Relaxed structures: TiFe3O6

In TiFe3O6, every Ti atom was replaced by Cr, Mn or Ni. Each began in the structure of TiFe3O6, and the atoms and the lattice relaxed within its symmetry.

TiFe3O6 (R3), spin-polarized, relaxed in PBEsol (VASP):
{"group": "R3", "cell": {"a": 4.919, "c": 13.836}, "sites": [["Fe", "3a", 0, 0, 0.3522], ["Fe", "3a", 0, 0, 0.6442], ["Fe", "3a", 0, 0, 0.8421], ["O", "9b", 0.0037, 0.3099, 0.7547], ["O", "9b", 0.0284, 0.6863, 0.9147], ["Ti", "3a", 0, 0, 0.1532]]}
